Relaxed structures: SrHI

In SrHI, every I atom was replaced by Cl or Br. Each began in the structure of SrHI, and the atoms and the lattice relaxed within its symmetry.

SrHI (P4/nmm), relaxed in PBE+D3(BJ) (VASP) (doubtful):
{"group": "P4/nmm", "origin": 2, "cell": {"a": 4.303, "c": 8.156}, "sites": [["H", "2a", 0.25, 0.75, 0], ["I", "2c", 0.25, 0.25, 0.6639], ["Sr", "2c", 0.25, 0.25, 0.1569]]}

SrHI (P4/nmm), relaxed in LDA (SIESTA):
{"group": "P4/nmm", "origin": 2, "cell": {"a": 4.291, "c": 7.659}, "sites": [["H", "2a", 0.25, 0.75, 0], ["I", "2c", 0.25, 0.25, 0.6566], ["Sr", "2c", 0.25, 0.25, 0.1637]]}

SrHCl (P4/nmm), relaxed in PBE+D3(BJ) (VASP):
{"group": "P4/nmm", "origin": 2, "cell": {"a": 4.078, "c": 6.912}, "sites": [["Cl", "2c", 0.25, 0.25, 0.6491], ["H", "2a", 0.25, 0.75, 0], ["Sr", "2c", 0.25, 0.25, 0.2015]]}

SrHCl (P4/nmm), relaxed in LDA (SIESTA):
{"group": "P4/nmm", "origin": 2, "cell": {"a": 4.008, "c": 6.781}, "sites": [["Cl", "2c", 0.25, 0.25, 0.6479], ["H", "2a", 0.25, 0.75, 0], ["Sr", "2c", 0.25, 0.25, 0.2037]]}

SrHBr (P4/nmm), relaxed in PBE+D3(BJ) (VASP):
{"group": "P4/nmm", "origin": 2, "cell": {"a": 4.2, "c": 7.211}, "sites": [["Br", "2c", 0.25, 0.25, 0.652], ["H", "2a", 0.25, 0.75, 0], ["Sr", "2c", 0.25, 0.25, 0.1864]]}

SrHBr (P4/nmm), relaxed in LDA (SIESTA):
{"group": "P4/nmm", "origin": 2, "cell": {"a": 4.138, "c": 7.038}, "sites": [["Br", "2c", 0.25, 0.25, 0.6496], ["H", "2a", 0.25, 0.75, 0], ["Sr", "2c", 0.25, 0.25, 0.1891]]}

SrHBr (P4/nmm), held on the lattice of SrHI, relaxed in PBE+D3(BJ) (VASP) (doubtful):
{"group": "P4/nmm", "origin": 2, "cell": {"a": 4.303, "c": 8.155}, "sites": [["Br", "2c", 0.25, 0.25, 0.6783], ["H", "2a", 0.25, 0.75, 0], ["Sr", "2c", 0.25, 0.25, 0.1676]]}

SrHBr (P4/nmm), held on the lattice of SrHI, relaxed in LDA (SIESTA):
{"group": "P4/nmm", "origin": 2, "cell": {"a": 4.291, "c": 7.658}, "sites": [["Br", "2c", 0.25, 0.25, 0.6595], ["H", "2a", 0.25, 0.75, 0], ["Sr", "2c", 0.25, 0.25, 0.1825]]}
